Relaxed structures: Hf3ZrO8

One point defect at a time was put into Hf3ZrO8: O vacancy (site 1 of 6); Zr-on-Hf antisite (site 2 of 2). The perfect cell has 24 atoms. Its lattice was held, and the atoms relaxed.

A neutral O vacancy (site 1 of 6) in Hf3ZrO8 (Amm2), 24-atom cell, relaxed in PBE (VASP):
23
Lattice="0 7.1926 0 7.1959 0 0 -3.5979 3.5963 -5.2416" pbc="T T T"
Hf 3.598 7.18 -5.21
O -1.791 3.657 -4.198
O 1.791 3.657 -4.198
O -1.768 7.088 -4.226
O 1.768 7.088 -4.226
O 3.598 5.413 -3.634
O 3.598 8.938 -3.635
O 0 8.964 -3.64
Hf -1.75 5.397 -2.656
Hf 1.75 5.397 -2.656
Hf 1.783 1.811 -2.596
Hf 5.413 1.811 -2.596
O 1.799 3.599 -1.604
O 5.397 3.599 -1.604
O 1.77 7.203 -1.615
O 5.426 7.203 -1.615
O 0 1.822 -1.037
O 3.598 1.812 -0.983
O 0 5.38 -1.047
O 3.598 5.401 -1.015
Zr 0 0.022 -0.01
Zr 3.598 0.006 -0.003
Hf 3.598 3.628 -0.019

A neutral Zr-on-Hf antisite (site 2 of 2) in Hf3ZrO8 (Amm2), 24-atom cell, relaxed in PBE (VASP):
{"group": "Imm2", "cell": {"a": 7.193, "b": 7.196, "c": 10.483}, "sites": [["Hf", "2b", 0, 0.5, 0.5], ["Hf", "8e", 0.2499, 0.2499, 0.75], ["O", "4c", 0.2482, 0.5, 0.5978], ["O", "4c", 0.2484, 0, 0.3467], ["O", "4c", 0.2493, 0.5, 0.3469], ["O", "4c", 0.2496, 0.5, 0.0988], ["O", "4d", 0, 0.2483, 0.1533], ["O", "4d", 0, 0.2503, 0.9012], ["O", "4d", 0, 0.2506, 0.653], ["O", "4d", 0, 0.2518, 0.4022], ["Zr", "2a", 0, 0, 0.0006], ["Zr", "2a", 0, 0, 0.4994], ["Zr", "2b", 0, 0.5, 0]]}
